Hf5C2N3 (I4/mmm)

The starting structure is that of HfN (Fm-3m), with 2/5 of the N replaced by C in one ordered arrangement.

How was it computed?
PBEsol: plane-wave DFT (Quantum ESPRESSO), gave the structure
PET-MAD-S 1.6: machine-learned potential, relaxed for itself

Computing times, on virtual CPUs of a shared server
Method | k-points | One run
PBEsol (Quantum ESPRESSO) | 10×10×10 | 1.8 min on 8 CPUs
PET-MAD-S 1.6 | n/a | under 1 s on 1 CPU
One run is the wall time to compute the 10-atom cell from scratch, at fixed geometry with those k-points, plus any analysis of its bands, orbitals and charges, which differs between methods.

The density of states is a broadened average over interpolated bands, and can be 20% or more from the value at the Fermi level itself. The formation energy's elemental references include diamond-cubic C.

Where are the atoms?
The crystal is tetragonal (I4/mmm). Its primitive cell in extended XYZ format, in Å:
10
Lattice="0 -3.2123 0 -3.2123 0 0 1.6062 -1.6062 -11.3591" pbc="T T T"
C 0 -3.212 -2.281
C -1.606 -1.606 -9.078
N -1.606 -1.606 -4.56
N 0 -3.212 -6.799
N -1.606 -1.606 0
Hf 0 0 0
Hf -1.606 -1.606 -2.267
Hf 0 -3.212 -4.528
Hf -1.606 -1.606 -6.831
Hf 0 -3.212 -9.093

What does the calculation predict?
Method | Formation energy (eV/atom) | Volume per atom (Å³) | Bulk modulus (GPa) | Density of states at E_F (states/eV per atom)
PBEsol | −1.632 | 11.72 | n/a | 0.23
PET-MAD-S 1.6 | −1.654 | 11.98 | 222 | n/a

It has no band gap in PBEsol, and the states at the Fermi level are mainly Hf d.

What is known of its stability?
At 0 K, PET-MAD-S 1.6 finds no imaginary vibration in a supercell of 40 atoms.